Relaxed structures from a DFT study of Ge on Si's site in HfSiO4 (I41/amd)

They can include metastable forms and reference structures, such as a clean host or a free molecule. Learned potentials proposed many of the starting structures, and made any amorphous part.

A periodic cell (GeHf16O64Si15), relaxed in r2SCAN:
96
Lattice="6.5812 -6.5812 5.9708 6.5812 6.5812 5.9708 -6.5812 -6.5812 5.9708" pbc="T T T"
O -1.215 -1.627 2.651
O 1.216 -1.625 2.65
Si 0 -1.639 3.732
Hf 3.316 1.646 3.756
O 3.289 -2.861 4.146
O 3.302 -0.427 4.148
O 0 -2.864 4.803
O -0.001 -0.432 4.825
Hf 0.001 -4.939 5.226
Si 3.293 -1.645 5.224
O -4.506 -4.937 5.627
O -2.073 -4.935 5.645
O 2.073 -4.936 5.646
O 4.507 -4.935 5.628
O 4.519 1.645 5.648
O 2.083 1.645 5.681
O 2.076 -1.646 6.302
O 4.509 -1.636 6.301
Si -3.297 -4.937 6.718
Si 3.297 -4.936 6.718
Hf 0.001 -1.653 6.712
Hf 6.581 -1.622 6.694
Si 3.308 1.645 6.737
Hf 6.581 4.91 6.693
O 6.579 -6.198 7.005
O 6.584 -3.674 7.008
O 0 -6.152 7.124
O 0 -3.721 7.123
O 6.582 0.432 7.136
O 6.582 2.858 7.138
O -3.307 -6.152 7.799
O 3.309 -6.152 7.799
O -3.31 -3.722 7.8
O 3.309 -3.721 7.799
O 3.312 0.425 7.81
O 3.313 2.865 7.811
Hf -3.293 -8.224 8.21
Hf 3.294 -8.224 8.208
Si 0 -4.936 8.202
Ge 6.582 -4.936 8.211
Hf 3.296 -1.649 8.21
Si 6.582 1.645 8.218
O -1.22 -8.206 8.609
O 1.221 -8.206 8.61
O -1.22 -1.667 8.61
O 1.221 -1.667 8.611
O 5.367 -1.663 8.621
O 7.796 -1.662 8.62
O -1.213 -4.936 9.282
O 1.214 -4.936 9.283
O 5.366 1.644 9.297
O 7.798 1.644 9.297
O 5.318 -4.937 9.415
O 7.845 -4.944 9.415
Si 0 -8.21 9.682
Hf 3.266 -4.936 9.725
Si 0 -1.663 9.683
Si 6.582 -1.653 9.703
Hf 3.297 1.645 9.709
Hf 9.867 1.644 9.712
O 3.292 -9.442 10.117
O 3.281 -7.009 10.119
O 3.28 -2.864 10.119
O 9.882 -2.864 10.119
O 3.291 -0.43 10.118
O 9.873 -0.43 10.118
O 0 -9.434 10.739
O 0.001 -0.437 10.739
O 0 -6.998 10.772
O 0.001 -2.874 10.772
O 6.582 -2.862 10.792
O 6.581 -0.428 10.775
Hf 0 -11.515 11.147
Si 3.289 -8.226 11.196
Hf -0.001 -4.936 11.195
Hf 6.583 -4.935 11.243
Si 3.29 -1.647 11.196
Si 9.873 -1.647 11.196
O 2.062 -4.937 11.619
O 4.499 -4.937 11.651
O 2.073 -8.216 12.273
O 4.506 -8.228 12.274
O 2.072 -1.655 12.272
O 11.091 -1.656 12.272
O 4.507 -1.646 12.274
O 8.656 -1.645 12.274
Si 3.274 -4.936 12.708
Hf 6.583 -1.639 12.68
O 6.582 -6.161 13.114
O 6.581 -3.712 13.114
O 3.27 -6.156 13.78
O 3.269 -3.717 13.781
Hf 3.287 -8.231 14.184
Si 6.582 -4.936 14.18
O 5.357 -4.937 15.247
O 7.806 -4.936 15.247

A periodic cell (GeHf16O64Si15, charge +2), relaxed in r2SCAN:
96
Lattice="6.5812 -6.5812 5.9708 6.5812 6.5812 5.9708 -6.5812 -6.5812 5.9708" pbc="T T T"
O 1.186 -1.597 2.648
O -1.24 -1.74 2.692
Si -0.013 -1.647 3.758
Hf 3.438 1.628 3.804
O 3.273 -2.864 4.119
O 3.296 -0.431 4.167
O 0.022 -2.867 4.829
O -0.006 -0.431 4.843
Hf 0.005 -4.931 5.222
Si 3.276 -1.661 5.224
O -2.137 -4.927 5.634
O 2.069 -4.919 5.62
O 4.502 -4.946 5.595
O 2.142 1.625 5.728
O 4.578 1.646 5.67
O -4.666 -5.037 5.821
O 2.074 -1.665 6.329
O 4.507 -1.641 6.28
Hf 6.566 -1.502 6.645
Si -3.322 -4.966 6.744
Si 3.291 -4.949 6.688
Hf 0 -1.652 6.746
Si 3.372 1.633 6.765
Hf 6.545 4.865 6.782
O 6.521 -3.573 6.899
O -0.003 -6.132 7.104
O 0.004 -3.706 7.13
O 6.62 0.478 7.128
O 6.603 2.874 7.137
O 6.123 -6.064 7.614
O -3.249 -6.159 7.841
O 3.216 -6.175 7.758
O -3.397 -3.737 7.817
O 3.337 -3.749 7.796
O 3.359 0.419 7.836
O 3.348 2.848 7.834
Hf -3.295 -8.236 8.204
Hf 3.269 -8.25 8.21
Si 0.024 -4.924 8.187
Ge 7.007 -4.555 8.179
Hf 3.284 -1.651 8.213
Si 6.597 1.665 8.228
O -1.225 -8.161 8.578
O 1.206 -8.168 8.578
O 7.78 -1.759 8.604
O 5.359 -1.608 8.585
O -1.212 -1.591 8.659
O 1.209 -1.592 8.673
O 5.463 -5.357 8.843
O -1.16 -4.9 9.291
O 1.235 -4.92 9.276
O 5.386 1.645 9.307
O 7.813 1.651 9.287
O 7.95 -4.958 9.517
Si -0.01 -8.146 9.646
Hf 3.233 -4.975 9.638
Si 6.554 -1.674 9.68
Hf 3.324 1.628 9.703
Hf 9.863 1.644 9.665
Si -0.007 -1.571 9.762
O 3.218 -9.477 10.149
O 3.308 -7.032 10.091
O 3.294 -2.883 10.096
O 9.934 -2.872 10.121
O 3.265 -0.433 10.135
O 9.838 -0.434 10.102
O -0.017 -9.377 10.683
O 0.001 -6.943 10.745
O 6.49 -2.982 10.653
O -0.001 -2.82 10.811
O 6.592 -0.476 10.778
O -0.033 -0.377 10.912
Hf -0.053 -11.403 11.056
Si 3.283 -8.237 11.197
Hf 0.06 -4.884 11.196
Si 3.266 -1.668 11.194
Si 9.867 -1.652 11.191
Hf 6.692 -4.982 11.319
O 4.564 -4.963 11.48
O 2.119 -4.938 11.574
O 8.63 -1.71 12.242
O 4.503 -8.264 12.284
O 2.063 -8.174 12.267
O 4.497 -1.664 12.255
O 2.051 -1.643 12.29
O 11.071 -1.631 12.298
Si 3.365 -4.943 12.626
Hf 6.564 -1.623 12.67
O 6.613 -6.141 13.127
O 6.611 -3.709 13.09
O 3.344 -6.15 13.727
O 3.344 -3.727 13.714
Hf 3.299 -8.217 14.177
Si 6.614 -4.91 14.179
O 5.376 -4.91 15.225
O 7.814 -4.917 15.274

A periodic cell (GeHf16O64Si15, charge -2), relaxed in r2SCAN:
96
Lattice="6.5812 -6.5812 5.9708 6.5812 6.5812 5.9708 -6.5812 -6.5812 5.9708" pbc="T T T"
O 0.561 0.302 0.742
O -1.204 -1.706 2.607
O 1.236 -1.629 2.665
Si -0.008 -1.603 3.705
Hf 3.176 1.64 3.73
O 3.302 -0.433 4.136
O 3.309 -2.865 4.168
O 0.007 -2.831 4.795
O -0.062 -0.41 4.815
Hf 0.021 -4.911 5.22
Si 3.297 -1.637 5.226
O -4.406 -4.762 5.541
O 4.522 -4.996 5.637
O 4.503 1.638 5.644
O -2.028 -4.926 5.66
O 2.099 -4.94 5.655
O 2.069 1.645 5.685
O 2.07 -1.615 6.287
O 4.502 -1.638 6.315
Hf 6.62 4.955 6.631
Si -3.285 -4.918 6.702
Si 3.326 -4.934 6.738
Hf 6.572 -1.79 6.73
Hf -0.012 -1.63 6.683
Si 3.298 1.645 6.729
O 6.544 -3.79 7.047
O 0.015 -6.14 7.132
O 0.015 -3.717 7.114
O 6.606 2.832 7.116
O 6.576 0.386 7.154
O -3.309 -6.166 7.746
O 3.287 -6.125 7.846
O -3.312 -3.728 7.808
O 3.289 -3.692 7.777
O 3.312 0.432 7.813
O 3.305 2.874 7.793
Hf -3.299 -8.231 8.205
Hf 3.319 -8.199 8.213
Ge 6.279 -5.332 8.226
Si -0.015 -4.923 8.216
Hf 3.284 -1.648 8.217
Si 6.595 1.625 8.202
O -1.214 -8.213 8.614
O 1.227 -8.204 8.629
O -1.246 -1.75 8.562
O 1.2 -1.67 8.579
O 7.785 -1.686 8.621
O 5.348 -1.664 8.671
O -1.248 -4.939 9.271
O 1.192 -4.916 9.3
O 5.378 1.662 9.288
O 7.802 1.653 9.304
O 7.766 -4.938 9.388
O 5.242 -4.447 9.644
Si -0.033 -1.704 9.635
Si 0.001 -8.218 9.698
Si 6.589 -1.643 9.719
Hf 9.888 1.636 9.731
Hf 3.313 1.679 9.7
Hf 3.312 -4.892 9.785
O 3.326 -9.403 10.082
O 3.311 -6.988 10.132
O 9.866 -2.866 10.137
O 3.19 -2.815 10.1
O 9.864 -0.445 10.11
O 3.274 -0.395 10.151
O -0.125 -0.456 10.617
O 0.006 -9.447 10.745
O -0.011 -7.014 10.779
O 0.002 -2.884 10.756
O 6.592 -0.386 10.761
O 6.709 -2.77 10.88
Hf 0.075 -11.555 11.201
Si 3.286 -8.215 11.19
Hf -0.021 -4.966 11.201
Hf 6.545 -4.861 11.194
Si 3.297 -1.638 11.197
Si 9.881 -1.642 11.201
O 2.053 -4.937 11.636
O 4.486 -4.999 11.764
O 2.064 -8.24 12.26
O 4.489 -8.234 12.274
O 2.118 -1.773 12.288
O 4.534 -1.649 12.251
O 8.688 -1.6 12.305
O 11.104 -1.621 12.265
Hf 6.606 -1.623 12.697
Si 3.236 -4.957 12.752
O 6.577 -6.168 13.124
O 6.59 -3.703 13.129
O 3.207 -6.179 13.815
O 3.259 -3.733 13.818
Hf 3.265 -8.249 14.176
Si 6.576 -4.941 14.181
O 5.346 -4.925 15.234
O 7.812 -4.943 15.237

A periodic cell (GeHf16O64Si15, charge -1, atomic moments summing to 0.8 μB), relaxed in r2SCAN:
96
Lattice="6.5812 -6.5812 5.9708 6.5812 6.5812 5.9708 -6.5812 -6.5812 5.9708" pbc="T T T"
O 0.345 0.321 0.871
O -1.196 -1.618 2.615
O 1.234 -1.648 2.663
Si 0.003 -1.618 3.717
Hf 3.225 1.641 3.732
O 3.301 -0.432 4.139
O 3.308 -2.866 4.163
O -0.006 -2.844 4.797
O -0.035 -0.412 4.809
Hf 0.012 -4.924 5.223
Si 3.296 -1.64 5.225
O 4.523 -4.972 5.64
O -4.446 -4.857 5.568
O 4.503 1.639 5.64
O -2.046 -4.931 5.654
O 2.092 -4.945 5.653
O 2.072 1.646 5.676
O 2.071 -1.626 6.288
O 4.505 -1.638 6.311
Si -3.29 -4.929 6.707
Si 3.318 -4.933 6.732
Hf 6.579 -1.714 6.717
Hf -0.007 -1.639 6.694
Si 3.298 1.646 6.729
Hf 6.606 4.916 6.652
O 6.581 -3.745 7.038
O 0.007 -6.145 7.127
O 0.006 -3.719 7.117
O 6.576 0.399 7.148
O 6.588 2.836 7.128
O -3.318 -6.16 7.768
O 3.322 -6.132 7.834
O -3.311 -3.726 7.799
O 3.285 -3.702 7.786
O 3.308 0.431 7.809
O 3.312 2.872 7.797
Hf -3.295 -8.228 8.207
Hf 3.309 -8.209 8.212
Ge 6.387 -5.138 8.212
Si -0.018 -4.929 8.209
Hf 3.29 -1.649 8.214
Si 6.589 1.626 8.211
O -1.214 -8.213 8.612
O 1.227 -8.205 8.623
O -1.233 -1.713 8.584
O 1.211 -1.678 8.584
O 7.793 -1.67 8.623
O 5.359 -1.672 8.651
O -1.244 -4.942 9.273
O 1.192 -4.93 9.292
O 7.799 1.648 9.303
O 5.373 1.652 9.292
O 7.777 -4.929 9.386
O 5.258 -4.596 9.574
Si 0.002 -8.22 9.692
Si -0.012 -1.692 9.65
Si 6.588 -1.646 9.713
Hf 9.878 1.639 9.723
Hf 3.308 1.66 9.704
Hf 3.273 -4.913 9.77
O 3.322 -9.42 10.095
O 3.298 -6.996 10.13
O 9.867 -2.866 10.128
O 3.229 -2.838 10.112
O 3.29 -0.414 10.129
O 9.873 -0.44 10.114
O 0.003 -9.446 10.745
O -0.038 -0.453 10.662
O -0.008 -7.016 10.78
O -0.002 -2.888 10.757
O 6.588 -0.402 10.767
O 6.655 -2.801 10.853
Hf 0.048 -11.541 11.17
Si 3.291 -8.221 11.193
Hf -0.022 -4.962 11.197
Hf 6.557 -4.889 11.221
Si 3.297 -1.64 11.195
Si 9.878 -1.646 11.198
O 2.05 -4.938 11.634
O 4.485 -4.964 11.729
O 2.069 -8.235 12.263
O 4.498 -8.228 12.275
O 2.098 -1.713 12.276
O 4.521 -1.646 12.264
O 8.679 -1.613 12.295
O 11.101 -1.639 12.263
Si 3.245 -4.948 12.741
Hf 6.595 -1.629 12.69
O 6.579 -6.163 13.116
O 6.588 -3.708 13.124
O 3.228 -6.17 13.805
O 3.256 -3.725 13.808
Hf 3.276 -8.241 14.178
Si 6.577 -4.941 14.181
O 5.354 -4.936 15.245
O 7.81 -4.936 15.238

A periodic cell (GeHf16O64Si15, charge -2), relaxed in r2SCAN:
96
Lattice="6.5812 -6.5812 5.9708 6.5812 6.5812 5.9708 -6.5812 -6.5812 5.9708" pbc="T T T"
O -1.216 -1.658 2.652
O 1.221 -1.582 2.652
Si -0.002 -1.638 3.726
Hf 3.366 1.645 3.819
O 3.274 -2.856 4.148
O 3.319 -0.431 4.173
O -0.004 -2.874 4.793
O 0 -0.465 4.84
Si 3.286 -1.649 5.234
Hf -0.095 -4.935 5.256
O -4.52 -4.935 5.453
O 4.44 -4.937 5.565
O -2.174 -4.935 5.68
O 2.029 -4.936 5.664
O 2.094 1.647 5.744
O 4.542 1.646 5.673
O 2.073 -1.653 6.307
O 4.503 -1.632 6.3
Si 3.284 -4.935 6.71
Hf 6.57 -1.675 6.689
Hf -0.004 -1.64 6.7
Hf 6.57 4.968 6.689
Si -3.497 -4.934 6.788
Si 3.321 1.646 6.761
O 6.455 -6.203 6.986
O 6.449 -3.666 6.984
O -0.018 -6.151 7.132
O -0.018 -3.72 7.133
O 6.584 0.424 7.149
O 6.584 2.869 7.15
O -3.135 -6.187 7.83
O 3.322 -6.159 7.774
Ge 7.468 -4.931 7.832
O -3.13 -3.684 7.831
O 3.322 -3.711 7.773
O 3.337 0.418 7.821
O 3.339 2.874 7.821
Hf -3.278 -8.202 8.214
Hf 3.306 -8.213 8.219
Si 0.029 -4.935 8.22
Hf 3.305 -1.657 8.218
Si 6.57 1.646 8.218
O -1.212 -8.212 8.608
O 1.226 -8.196 8.603
O -1.212 -1.657 8.609
O 1.226 -1.674 8.603
O 7.801 -1.709 8.622
O 5.365 -1.63 8.623
O -1.158 -4.936 9.333
O 1.258 -4.935 9.27
O 5.358 1.645 9.309
O 7.776 1.646 9.306
O 5.387 -4.934 9.418
O 7.896 -4.941 9.57
Si 0.009 -8.204 9.672
Hf 3.472 -4.935 9.698
Si 0.009 -1.665 9.673
Si 6.579 -1.652 9.696
Hf 3.277 1.646 9.724
Hf 9.822 1.647 9.706
O 3.296 -9.425 10.104
O 3.29 -7.007 10.12
O 3.29 -2.863 10.119
O 9.898 -2.859 10.143
O 3.296 -0.445 10.104
O 9.854 -0.435 10.118
O -0.011 -9.439 10.702
O -0.011 -0.431 10.703
O 0.012 -7.01 10.776
O 0.012 -2.86 10.775
O 6.583 -2.825 10.809
O 6.579 -0.416 10.765
Hf -0.079 -11.516 11.119
Hf 6.54 -4.936 11.125
Si 3.293 -8.224 11.193
Hf 0.056 -4.935 11.192
Si 3.293 -1.647 11.192
Si 9.867 -1.64 11.204
O 2.058 -4.935 11.636
O 4.489 -4.935 11.688
O 2.076 -8.259 12.269
O 4.507 -8.204 12.268
O 4.507 -1.667 12.268
O 11.085 -1.656 12.27
O 2.077 -1.614 12.27
O 8.655 -1.636 12.278
Si 3.254 -4.936 12.718
Hf 6.577 -1.649 12.672
O 6.546 -6.172 13.096
O 6.546 -3.698 13.096
O 3.243 -6.16 13.787
O 3.245 -3.711 13.787
Si 6.553 -4.935 14.136
Hf 3.303 -8.25 14.182
O 5.327 -4.936 15.217
O 7.779 -4.934 15.184

A periodic cell (GeHf42O168Si41), relaxed in r2SCAN:
252
Lattice="-13.1625 0 5.9708 -6.5812 -13.1625 0 3.2906 3.2906 14.927" pbc="T T T"
O -4.505 -8.213 0.326
Si -3.289 -4.936 0.745
O -6.583 -12.782 1.038
O -6.581 -10.251 1.037
O -9.86 -12.733 1.829
O -3.291 -6.152 1.825
O -3.288 -3.719 1.826
Ge -6.583 -11.516 2.239
Si -6.58 -4.924 2.239
Hf -3.288 -1.643 2.239
O -7.797 -8.238 2.649
O -5.366 -8.236 2.648
O -1.214 -1.634 2.649
O -5.362 -1.64 2.653
O -11.961 -11.517 3.322
O -7.796 -4.931 3.318
O -5.364 -4.929 3.318
O -7.848 -11.516 3.44
Si -6.581 -8.229 3.731
Hf -9.871 -4.937 3.731
Hf -3.29 -4.935 3.729
Si -6.579 -1.643 3.733
Hf -9.902 -11.516 3.757
O -9.868 -7.01 4.146
O -3.295 -7.009 4.144
O -9.866 -2.864 4.141
O -3.286 -2.861 4.144
O -9.885 -9.441 4.153
O -3.303 -0.431 4.151
O -13.165 -9.448 4.813
O -6.581 -9.437 4.824
O -13.162 -7.019 4.811
O -6.582 -7.007 4.806
O -6.58 -2.86 4.811
O -6.582 -0.428 4.814
O -0.001 -0.435 4.824
Hf -13.175 -11.519 5.229
Si -9.875 -8.223 5.229
Hf -13.162 -4.951 5.223
Hf -6.582 -4.934 5.222
Si -9.868 -1.648 5.221
Si -3.292 -1.648 5.228
Hf -6.582 -11.516 5.274
O -17.668 -11.518 5.624
O -15.241 -11.518 5.644
O -11.089 -4.939 5.636
O -8.656 -4.935 5.637
O -4.507 -4.933 5.634
O -2.074 -4.934 5.634
O -11.101 -11.516 5.651
O -8.669 -11.516 5.678
O -15.237 -8.232 6.304
O -11.09 -8.224 6.309
O -8.659 -8.226 6.308
O -4.506 -8.227 6.306
O -11.085 -1.658 6.297
O -8.654 -1.642 6.304
O -4.508 -1.647 6.307
O -2.076 -1.644 6.307
Si -16.462 -11.517 6.718
Si -9.889 -11.515 6.738
Hf -13.163 -8.233 6.719
Hf -6.582 -8.222 6.717
Si -9.873 -4.936 6.717
Si -3.29 -4.934 6.713
Hf -13.161 -1.676 6.692
Hf -6.581 -1.646 6.718
O -13.164 -10.303 7.134
O -6.583 -10.299 7.146
O -13.164 -6.163 7.13
O -6.584 -6.15 7.125
O -13.162 -3.735 7.129
O -6.584 -3.719 7.127
O -6.582 0.428 7.134
O 0 0.428 7.146
O -16.469 -10.302 7.8
O -9.889 -10.298 7.814
O -9.873 -6.151 7.797
O -3.291 -6.149 7.791
O -9.874 -3.719 7.797
O -3.291 -3.718 7.793
O -9.886 0.43 7.8
O -3.309 0.43 7.813
Si -13.156 -11.519 8.213
Hf -16.456 -8.227 8.21
Hf -9.874 -8.224 8.215
Hf -3.29 -8.225 8.206
Si -13.163 -4.948 8.21
Si -6.584 -4.935 8.206
Hf -9.873 -1.644 8.209
Hf -3.292 -1.643 8.213
Si 0.001 1.646 8.223
O -14.38 -8.231 8.623
O -11.948 -8.228 8.626
O -7.799 -8.224 8.624
O -5.365 -8.224 8.622
O -11.947 -1.634 8.619
O -7.798 -1.644 8.621
O -5.367 -1.645 8.623
O -1.216 -1.646 8.622
O -14.369 -11.518 9.293
O -11.943 -11.516 9.296
O -14.379 -4.943 9.288
O -11.947 -4.943 9.289
O -7.799 -4.935 9.287
O -5.367 -4.935 9.282
O -1.216 1.645 9.297
O 1.22 1.645 9.293
O -18.48 -11.519 9.41
Hf -16.426 -11.517 9.729
Hf -9.871 -11.514 9.711
Si -13.165 -8.229 9.704
Si -6.582 -8.225 9.702
Hf -9.872 -4.936 9.701
Hf -3.291 -4.929 9.691
Si -13.162 -1.642 9.702
Si -6.583 -1.643 9.702
Si 0.001 -1.646 9.7
O -16.442 -9.441 10.121
O -9.871 -9.439 10.123
O -9.873 -7.008 10.118
O -3.291 -7.006 10.105
O -9.876 -2.863 10.115
O -3.291 -2.854 10.11
O -9.859 -0.432 10.122
O -3.289 -0.425 10.12
O -13.162 -9.444 10.785
O -6.583 -9.443 10.781
O -13.165 -7.012 10.782
O -6.583 -7.009 10.781
O -13.162 -2.864 10.776
O -6.584 -2.86 10.78
O -6.58 -0.428 10.783
O 0.001 -0.43 10.78
Si -16.452 -8.223 11.197
Si -9.873 -8.222 11.199
Si -3.293 -8.224 11.181
Hf -13.162 -4.938 11.193
Hf -6.582 -4.934 11.19
Si -9.869 -1.649 11.198
Si -3.289 -1.642 11.195
Hf -6.571 1.645 11.199
Hf 0.004 1.644 11.197
O -17.657 -11.519 11.649
O -15.223 -11.519 11.62
O -11.088 -4.936 11.607
O -8.656 -4.935 11.606
O -4.508 -4.914 11.59
O -2.073 -4.914 11.59
O -4.501 1.649 11.612
O -2.071 1.649 11.612
O 2.077 1.624 11.596
O -15.236 -8.223 12.277
O -11.088 -8.223 12.278
O -8.657 -8.223 12.28
O -4.511 -8.224 12.258
O -11.085 -1.646 12.278
O -8.654 -1.649 12.278
O -4.505 -1.64 12.274
O -2.073 -1.641 12.274
Hf -13.162 -8.226 12.689
Hf -6.586 -8.225 12.687
Si -9.872 -4.936 12.686
Si -3.29 -4.917 12.666
Hf -13.161 -1.65 12.689
Hf -6.58 -1.646 12.688
Hf 0.001 -1.646 12.685
Si -9.854 1.643 12.706
Si -3.285 1.652 12.691
O -13.153 -10.301 13.103
O -6.579 -10.302 13.099
O -13.16 -6.152 13.098
O -6.581 -6.149 13.097
O -13.16 -3.721 13.095
O -6.583 -3.719 13.097
O -6.572 0.429 13.102
O -0.001 0.428 13.098
O -3.29 -6.137 13.725
O -16.432 -10.301 13.78
O -9.869 -10.296 13.77
O -9.872 -6.152 13.767
O -9.871 -3.722 13.767
O -3.289 -3.705 13.754
O -9.85 0.425 13.782
O -3.287 0.436 13.769
Hf -3.294 -8.225 14.129
Hf -9.873 -8.223 14.184
Si -13.16 -4.936 14.177
Si -6.584 -4.934 14.177
Hf -9.868 -1.65 14.184
Hf -3.288 -1.633 14.178
Si -6.573 1.645 14.181
Si -0.001 1.643 14.178
O -14.378 -8.225 14.592
O -11.946 -8.225 14.595
O -7.8 -8.226 14.6
O -5.371 -8.226 14.581
O -7.793 -1.65 14.594
O -11.944 -1.648 14.593
O -5.361 -1.645 14.593
O -1.215 -1.642 14.592
O -14.377 -4.934 15.253
O -11.945 -4.936 15.258
O -7.798 -4.94 15.26
O -5.367 -4.923 15.253
O -7.787 1.643 15.261
O -5.358 1.645 15.261
O 1.216 1.631 15.255
O -1.215 1.651 15.26
Hf -3.291 -4.905 15.646
Si -13.163 -8.226 15.673
Si -6.579 -8.226 15.674
Hf -9.871 -4.938 15.672
Si -6.577 -1.649 15.673
Hf -9.863 1.638 15.674
Hf -3.287 1.652 15.676
O -16.453 -9.444 16.082
O -9.877 -9.44 16.089
O -9.878 -7.01 16.088
O -9.87 -2.868 16.086
O -3.289 -2.846 16.085
O -9.87 -0.439 16.087
O -3.288 -0.418 16.087
O -13.163 -9.444 16.752
O -13.164 -7.009 16.751
O -6.571 -7.011 16.757
O -13.161 -2.861 16.751
O -6.577 -2.864 16.754
O -6.577 -0.432 16.752
Si -9.883 -8.225 17.168
Hf -13.162 -4.935 17.161
Hf -6.579 -4.939 17.167
Si -9.87 -1.654 17.166
Hf -6.576 1.643 17.163
O -11.087 -4.939 17.578
O -8.655 -4.941 17.579
O -8.65 1.623 17.566
O -4.503 1.648 17.579
O -15.238 -8.225 18.228
O -11.097 -8.226 18.248
O -11.086 -1.655 18.246
O -8.654 -1.656 18.246
Si -9.868 1.626 18.642
Hf -13.165 -8.227 18.657
Si -9.871 -4.944 18.657
O -13.164 -6.151 19.068
O -13.159 -3.719 19.067
O -6.581 2.859 19.069
O -9.869 0.414 19.728
O -9.87 2.848 19.699
Si -13.16 -4.934 20.148
O -11.945 -1.649 20.563
